Relaxed structures: Cu2InAlO4

One point defect at a time was put into Cu2InAlO4: O vacancy (next to 3 Al and 1 Cu); Cu vacancy. The perfect cell has 32 atoms. Its lattice was held, and the atoms relaxed.

A neutral O vacancy (next to 3 Al and 1 Cu) in Cu2InAlO4 (P-3m1), 32-atom cell, relaxed in PBE (VASP):
{"group": "P3m1", "cell": {"a": 6.221, "c": 11.668}, "sites": [["Al", "1b", "1/3", "2/3", 0.0063], ["Al", "3d", 0.341, 0.1705, 0.0026], ["Cu", "1a", 0, 0, 0.1986], ["Cu", "1c", "2/3", "1/3", 0.7592], ["Cu", "3d", 0.0073, 0.5037, 0.2392], ["Cu", "3d", 0.1578, 0.3156, 0.7654], ["In", "1b", "1/3", "2/3", 0.5077], ["In", "3d", 0.3291, 0.1645, 0.4959], ["O", "1a", 0, 0, 0.3889], ["O", "1c", "2/3", "1/3", 0.5988], ["O", "1c", "2/3", "1/3", 0.922], ["O", "3d", 0, 0.5, 0.0782], ["O", "3d", 0.0061, 0.5031, 0.3985], ["O", "3d", 0.1594, 0.3188, 0.9287], ["O", "3d", 0.1642, 0.3285, 0.6051]]}

A neutral Cu vacancy in Cu2InAlO4 (P-3m1), 32-atom cell, relaxed in PBE (VASP):
{"group": "P3m1", "cell": {"a": 6.221, "c": 11.668}, "sites": [["Al", "1c", "2/3", "1/3", 0.001], ["Al", "3d", 0.1625, 0.3251, 0.997], ["Cu", "1b", "1/3", "2/3", 0.238], ["Cu", "3d", 0.3483, 0.1741, 0.2382], ["Cu", "3d", 0.5018, 0.0036, 0.7617], ["In", "1c", "2/3", "1/3", 0.5006], ["In", "3d", 0.1648, 0.3295, 0.5018], ["O", "1a", 0, 0, 0.5978], ["O", "1a", 0, 0, 0.9302], ["O", "1b", "1/3", "2/3", 0.0775], ["O", "1b", "1/3", "2/3", 0.3987], ["O", "3d", 0.3376, 0.1688, 0.3958], ["O", "3d", 0.3425, 0.1712, 0.0797], ["O", "3d", 0.5004, 0.0009, 0.6034], ["O", "3d", 0.5006, 0.0011, 0.9206]]}
